Crystal record: Mg2HgZnO4 (I4mm)

Mg2HgZnO4 was built from Mg2CdZnO4 (P4mm; itself made from Mg3ZnO4 by substitution) by replacing Cd by Hg, then rearranging the Mg and Zn atoms into a pattern of space group I4mm.

PBE: plane-wave DFT (VASP), gave the structure
MACE-MPA-0: machine-learned potential, relaxed for itself

Computing times, on virtual CPUs of a shared server
Method | k-points | One run
PBE (VASP) | 8×8×8 | 3.3 min on 4 CPUs
MACE-MPA-0 | n/a | under 1 s on 1 CPU
One run is the wall time to compute the 16-atom cell from scratch, at fixed geometry with those k-points, plus any analysis of its bands, orbitals and charges, which differs between methods.

The density of states is a broadened average over interpolated bands, and can be 20% or more from the value at the Fermi level itself.

Property | Method and value
Formation energy (eV/atom) | PBE gives −1.619, MACE-MPA-0 gives −1.751
Volume per atom (Å³) | PBE gives 11.81, MACE-MPA-0 gives 11.86
Bulk modulus (GPa) | MACE-MPA-0 gives 122
Density of states within 0.4 eV of E_F (states/eV per atom) | PBE gives 0.07

It has no band gap in PBE, and the states at the Fermi level are mainly O p.

At 0 K, MACE-MPA-0 finds no imaginary vibration in a supercell of 64 atoms.

The crystal is tetragonal (I4mm). Its primitive cell in fractional coordinates:
a, b, c = 4.226, 4.226, 10.992 Å; α, β, γ = 101.08°, 101.08°, 90°
O 0.345 0.345 0.6901
O 0.8455 0.8455 0.691
O 0.0071 0.5071 0.0141
O 0.5071 0.0071 0.0141
O 0.1212 0.1212 0.2424
O 0.6157 0.6157 0.2314
O 0.2295 0.7295 0.459
O 0.7295 0.2295 0.459
Mg 0.1346 0.6346 0.2691
Mg 0.6346 0.1346 0.2691
Mg 0.2484 0.2484 0.4968
Mg 0.5211 0.5211 0.0422
Zn 0.7502 0.7502 0.5004
Zn 0.0258 0.0258 0.0516
Hg 0.3924 0.8924 0.7847
Hg 0.8924 0.3924 0.7847